Relaxed structures: Mg5Ga2

In Mg5Ga2, one Ga atom in 8 was replaced by Al, Zn or Cd. All runs used one cell of 28 atoms, in which the atoms and the lattice relaxed.

Mg5Ga2 (C2/c), relaxed in PBEsol (our DFT code):
{"group": "C2/c", "cell": {"a": 9.148, "b": 13.596, "c": 5.962, "beta": 130.56}, "sites": [["Ga", "8f", 0.2363, 0.3775, 0.2365], ["Mg", "4e", 0, 0, 0.75], ["Mg", "4e", 0, 0.2326, 0.25], ["Mg", "4e", 0, 0.2327, 0.75], ["Mg", "8f", 0.1541, 0.4165, 0.6541]]}

Mg5Ga2 (C2/c), relaxed in r2SCAN (our DFT code):
{"group": "C2/c", "cell": {"a": 9.16, "b": 13.578, "c": 5.993, "beta": 130.77}, "sites": [["Ga", "8f", 0.2362, 0.3778, 0.2366], ["Mg", "4e", 0, 0.0001, 0.75], ["Mg", "4e", 0, 0.2323, 0.25], ["Mg", "4e", 0, 0.2324, 0.75], ["Mg", "8f", 0.1546, 0.4158, 0.6544]]}

Mg5Ga2 (C2/c), relaxed in OFR2 (VASP):
{"group": "C2/c", "cell": {"a": 9.085, "b": 13.454, "c": 5.937, "beta": 130.75}, "sites": [["Ga", "8f", 0.236, 0.3778, 0.2358], ["Mg", "4e", 0, 0.0004, 0.25], ["Mg", "4e", 0, 0.2322, 0.75], ["Mg", "4e", 0, 0.2328, 0.25], ["Mg", "8f", 0.1551, 0.4155, 0.6563]]}

Mg5Ga2 (C2/c), relaxed in HSE06 (our DFT code):
{"group": "C2/c", "cell": {"a": 9.212, "b": 13.679, "c": 6.004, "beta": 130.58}, "sites": [["Ga", "8f", 0.2374, 0.3775, 0.2376], ["Mg", "4e", 0, 0.0001, 0.75], ["Mg", "4e", 0, 0.2331, 0.25], ["Mg", "4e", 0, 0.2331, 0.75], ["Mg", "8f", 0.153, 0.417, 0.6528]]}

Al substituting for Ga in Mg5Ga2 (C2/c), 1 in 8, relaxed in PBEsol (our DFT code):
28
Lattice="3.4775 6.8026 2.9825 3.4923 -6.8102 2.9824 6.9814 -0.0076 -5.9784" pbc="T T T"
Mg 6.973 -0.013 -4.488
Mg 9.39 -1.147 -3.004
Ga 8.82 1.649 -3.004
Mg 10.463 -3.652 -1.504
Mg 6.982 -3.179 -1.503
Mg 6.985 -0.015 -1.503
Mg 7.031 3.174 -1.509
Mg 10.459 3.627 -1.5
Mg 8.06 -5.675 -0.012
Ga 5.341 -5.163 0.007
Ga 1.837 -1.681 -0.005
Ga 8.816 -1.688 -0.005
Mg 4.557 -1.142 0.008
Mg 11.53 -1.137 -0.024
Mg 2.379 1.135 -0.001
Mg 9.383 1.124 -0.009
Al 5.138 1.694 -0.005
Ga 12.106 1.655 -0.014
Ga 8.626 5.139 -0.01
Mg 5.892 5.634 0.003
Mg 3.489 -3.651 1.49
Mg 6.943 -3.165 1.479
Mg 6.984 -0.016 1.493
Mg 7.034 3.17 1.494
Mg 3.446 3.645 1.496
Ga 5.121 -1.664 2.982
Mg 4.564 1.144 2.985
Mg 6.967 -0.013 4.471

Al substituting for Ga in Mg5Ga2 (C2/c), 1 in 8, relaxed in r2SCAN (our DFT code):
28
Lattice="3.4715 6.7947 2.998 3.4858 -6.8026 2.9994 6.9664 -0.0067 -6.0082" pbc="T T T"
Mg 6.956 -0.011 -4.51
Mg 9.367 -1.152 -3.019
Ga 8.803 1.644 -3.019
Mg 10.44 -3.651 -1.509
Mg 6.968 -3.172 -1.508
Mg 6.97 -0.016 -1.51
Mg 7.018 3.168 -1.517
Mg 10.44 3.627 -1.506
Mg 8.047 -5.662 -0.004
Ga 5.331 -5.162 0.011
Ga 1.834 -1.672 -0.002
Ga 8.799 -1.68 -0.003
Mg 4.552 -1.147 0.013
Mg 11.51 -1.144 -0.022
Mg 2.37 1.143 -0.001
Mg 9.359 1.132 -0.011
Ga 12.081 1.647 -0.012
Al 5.13 1.69 -0.004
Ga 8.608 5.136 -0.01
Mg 5.875 5.614 0.005
Mg 3.481 -3.65 1.5
Mg 6.931 -3.159 1.488
Mg 6.973 -0.015 1.502
Mg 7.023 3.163 1.504
Mg 3.44 3.645 1.505
Ga 5.111 -1.658 2.998
Mg 4.56 1.15 2.996
Mg 6.953 -0.013 4.496

Al substituting for Ga in Mg5Ga2 (C2/c), 1 in 8, relaxed in HSE06 (our DFT code):
28
Lattice="3.5008 6.8461 3.0029 3.5153 -6.8537 3.0035 7.0229 -0.0071 -6.0142" pbc="T T T"
Mg 7.016 -0.01 -4.514
Mg 9.457 -1.145 -3.021
Ga 8.867 1.661 -3.019
Mg 10.529 -3.669 -1.508
Mg 7.025 -3.204 -1.508
Mg 7.027 -0.015 -1.509
Mg 7.065 3.199 -1.515
Mg 10.525 3.644 -1.507
Mg 8.103 -5.719 -0.005
Ga 5.365 -5.192 0.007
Ga 1.841 -1.688 -0.003
Ga 8.865 -1.695 -0.003
Mg 4.578 -1.142 0.009
Mg 11.595 -1.139 -0.015
Mg 2.407 1.135 -0.002
Mg 9.45 1.125 -0.007
Al 5.178 1.698 -0.002
Ga 12.19 1.664 -0.008
Ga 8.687 5.17 -0.007
Mg 5.939 5.683 0.003
Mg 3.511 -3.667 1.501
Mg 6.994 -3.194 1.494
Mg 7.027 -0.015 1.504
Mg 7.068 3.195 1.505
Mg 3.474 3.66 1.506
Ga 5.164 -1.676 3.004
Mg 4.586 1.142 3.005
Mg 7.013 -0.013 4.503

Zn substituting for Ga in Mg5Ga2 (C2/c), 1 in 8, relaxed in PBEsol (our DFT code):
28
Lattice="3.4761 6.778 2.9793 3.4615 -6.7727 2.9843 6.9532 0.0097 -5.9817" pbc="T T T"
Mg 6.953 0.019 -4.487
Mg 9.347 -1.118 -2.984
Ga 8.786 1.683 -2.996
Mg 10.41 -3.614 -1.505
Mg 6.938 -3.147 -1.497
Mg 6.936 0.022 -1.495
Mg 6.925 3.146 -1.498
Mg 10.431 3.633 -1.509
Mg 8.007 -5.636 0.004
Ga 5.298 -5.103 -0.003
Ga 1.836 -1.652 0.009
Ga 8.775 -1.653 -0.018
Mg 4.547 -1.123 -0.011
Mg 11.494 -1.131 -0.01
Mg 2.422 1.142 -0.004
Mg 9.343 1.148 -0.012
Zn 5.11 1.661 -0.008
Ga 12.056 1.671 -0.02
Ga 8.59 5.12 -0.023
Mg 5.877 5.646 -0.019
Mg 3.463 -3.618 1.489
Mg 6.962 -3.155 1.495
Mg 6.934 0.018 1.474
Mg 6.926 3.151 1.477
Mg 3.504 3.617 1.478
Ga 5.112 -1.662 2.987
Mg 4.543 1.135 2.961
Mg 6.943 0.01 4.471

Zn substituting for Ga in Mg5Ga2 (C2/c), 1 in 8, relaxed in r2SCAN (our DFT code):
28
Lattice="3.4678 6.7759 2.9949 3.455 -6.7704 2.9973 6.9393 0.0076 -6.0116" pbc="T T T"
Mg 6.937 0.018 -4.51
Mg 9.324 -1.126 -3.004
Ga 8.768 1.676 -3.016
Mg 10.385 -3.616 -1.514
Mg 6.926 -3.147 -1.505
Mg 6.923 0.019 -1.503
Mg 6.917 3.144 -1.506
Mg 10.41 3.633 -1.517
Mg 7.994 -5.631 0.006
Ga 5.289 -5.109 0
Ga 1.833 -1.646 0.01
Ga 8.758 -1.649 -0.021
Mg 4.541 -1.13 -0.012
Mg 11.473 -1.138 -0.014
Mg 2.413 1.148 -0.002
Mg 9.316 1.156 -0.012
Zn 5.102 1.657 -0.008
Ga 12.029 1.665 -0.02
Ga 8.574 5.121 -0.021
Mg 5.859 5.631 -0.014
Mg 3.455 -3.62 1.495
Mg 6.946 -3.151 1.501
Mg 6.922 0.015 1.481
Mg 6.919 3.149 1.486
Mg 3.496 3.62 1.485
Ga 5.1 -1.656 3
Mg 4.537 1.142 2.971
Mg 6.927 0.01 4.493

Zn substituting for Ga in Mg5Ga2 (C2/c), 1 in 8, relaxed in HSE06 (our DFT code):
28
Lattice="3.4937 6.8292 3.0074 3.4876 -6.827 3.0095 6.9929 0.004 -6.0304" pbc="T T T"
Mg 6.993 0.012 -4.525
Mg 9.408 -1.127 -3.011
Ga 8.83 1.686 -3.025
Mg 10.471 -3.643 -1.514
Mg 6.978 -3.182 -1.51
Mg 6.979 0.016 -1.507
Mg 6.981 3.179 -1.51
Mg 10.488 3.649 -1.516
Mg 8.054 -5.69 -0.013
Ga 5.327 -5.152 0.001
Ga 1.842 -1.669 0.008
Ga 8.82 -1.676 -0.017
Mg 4.57 -1.133 -0.007
Mg 11.555 -1.136 -0.01
Mg 2.435 1.142 -0.004
Mg 9.403 1.143 -0.006
Zn 5.148 1.677 -0.005
Ga 12.135 1.678 -0.014
Ga 8.647 5.16 -0.018
Mg 5.914 5.686 -0.014
Mg 3.486 -3.644 1.502
Mg 6.994 -3.189 1.506
Mg 6.979 0.009 1.491
Mg 6.983 3.183 1.495
Mg 3.515 3.638 1.495
Ga 5.15 -1.673 3.016
Mg 4.567 1.138 3.008
Mg 6.987 0.004 4.512

Cd substituting for Ga in Mg5Ga2 (C2/c), 1 in 8, relaxed in PBEsol (our DFT code):
28
Lattice="3.4848 6.799 2.9891 3.4949 -6.8057 2.9923 6.996 -0.0037 -6.0005" pbc="T T T"
Mg 6.988 -0.008 -4.508
Mg 9.403 -1.145 -3.017
Ga 8.838 1.652 -3.019
Mg 10.477 -3.65 -1.512
Mg 6.987 -3.172 -1.511
Mg 7.003 -0.012 -1.514
Mg 7.068 3.186 -1.52
Mg 10.478 3.63 -1.507
Mg 8.067 -5.669 -0.049
Ga 5.352 -5.161 0.01
Ga 1.844 -1.687 -0.002
Ga 8.831 -1.693 -0.01
Mg 4.568 -1.153 0.015
Mg 11.551 -1.131 -0.036
Mg 2.372 1.134 -0.004
Mg 9.403 1.125 -0.011
Cd 5.138 1.711 -0.008
Ga 12.127 1.66 -0.02
Ga 8.645 5.149 -0.019
Mg 5.906 5.629 0.004
Mg 3.49 -3.656 1.494
Mg 6.938 -3.159 1.475
Mg 7.004 -0.015 1.501
Mg 7.074 3.177 1.497
Mg 3.438 3.647 1.506
Ga 5.122 -1.658 2.993
Mg 4.565 1.14 3.021
Mg 6.981 -0.015 4.483

Cd substituting for Ga in Mg5Ga2 (C2/c), 1 in 8, relaxed in r2SCAN (our DFT code):
28
Lattice="3.4744 6.7957 3.0056 3.4914 -6.8055 3.0079 6.9825 -0.0077 -6.0333" pbc="T T T"
Mg 6.972 -0.012 -4.535
Mg 9.381 -1.156 -3.037
Ga 8.82 1.641 -3.041
Mg 10.454 -3.657 -1.521
Mg 6.976 -3.172 -1.52
Mg 6.99 -0.018 -1.524
Mg 7.063 3.182 -1.53
Mg 10.456 3.629 -1.515
Mg 8.058 -5.666 -0.053
Ga 5.346 -5.173 0.016
Ga 1.842 -1.681 -0.001
Ga 8.814 -1.694 -0.012
Mg 4.564 -1.162 0.019
Mg 11.53 -1.142 -0.044
Mg 2.361 1.141 0.001
Mg 9.376 1.13 -0.015
Ga 12.1 1.648 -0.021
Cd 5.132 1.709 -0.008
Ga 8.625 5.149 -0.017
Mg 5.884 5.604 0.009
Mg 3.484 -3.66 1.502
Mg 6.92 -3.158 1.481
Mg 6.994 -0.021 1.51
Mg 7.071 3.171 1.508
Mg 3.425 3.65 1.516
Ga 5.111 -1.654 3.008
Mg 4.56 1.146 3.04
Mg 6.967 -0.018 4.508

Cd substituting for Ga in Mg5Ga2 (C2/c), 1 in 8, relaxed in OFR2 (VASP):
28
Lattice="3.4481 6.731 2.9781 3.4671 -6.7421 2.981 6.9262 -0.0085 -5.9721" pbc="T T T"
Mg 6.915 -0.016 -4.492
Mg 9.302 -1.153 -3.006
Ga 8.758 1.621 -3.013
Mg 10.378 -3.623 -1.496
Mg 6.917 -3.141 -1.497
Mg 6.942 -0.011 -1.51
Mg 7.013 3.154 -1.506
Mg 10.37 3.59 -1.494
Mg 7.996 -5.613 -0.048
Ga 5.309 -5.128 0.016
Ga 1.831 -1.674 -0.005
Ga 8.749 -1.682 -0.007
Mg 4.539 -1.157 0.014
Mg 11.442 -1.133 -0.042
Mg 2.341 1.126 -0.011
Mg 9.305 1.123 -0.005
Ga 12.007 1.639 -0.009
Cd 5.089 1.693 -0.007
Ga 8.553 5.102 -0.007
Mg 5.829 5.542 0.013
Mg 3.467 -3.622 1.493
Mg 6.862 -3.127 1.474
Mg 6.943 -0.022 1.498
Mg 7.012 3.137 1.5
Mg 3.391 3.61 1.503
Ga 5.069 -1.632 2.986
Mg 4.536 1.143 3.01
Mg 6.913 -0.018 4.467

Cd substituting for Ga in Mg5Ga2 (C2/c), 1 in 8, relaxed in HSE06 (our DFT code):
28
Lattice="3.5026 6.8499 3.0163 3.5208 -6.8596 3.0171 7.0345 -0.009 -6.0465" pbc="T T T"
Mg 7.027 -0.013 -4.543
Mg 9.464 -1.152 -3.043
Ga 8.881 1.657 -3.045
Mg 10.536 -3.678 -1.519
Mg 7.029 -3.206 -1.52
Mg 7.045 -0.018 -1.524
Mg 7.12 3.218 -1.53
Mg 10.535 3.646 -1.513
Mg 8.11 -5.726 -0.06
Ga 5.379 -5.209 0.014
Ga 1.848 -1.703 -0.003
Ga 8.876 -1.715 -0.007
Mg 4.59 -1.16 0.02
Mg 11.611 -1.137 -0.035
Mg 2.39 1.133 -0.005
Mg 9.46 1.123 -0.005
Cd 5.179 1.727 -0.005
Ga 12.205 1.665 -0.013
Ga 8.702 5.187 -0.013
Mg 5.943 5.669 0.011
Mg 3.513 -3.681 1.507
Mg 6.971 -3.193 1.488
Mg 7.048 -0.024 1.517
Mg 7.128 3.207 1.514
Mg 3.449 3.668 1.522
Ga 5.16 -1.669 3.021
Mg 4.587 1.141 3.064
Mg 7.024 -0.021 4.523
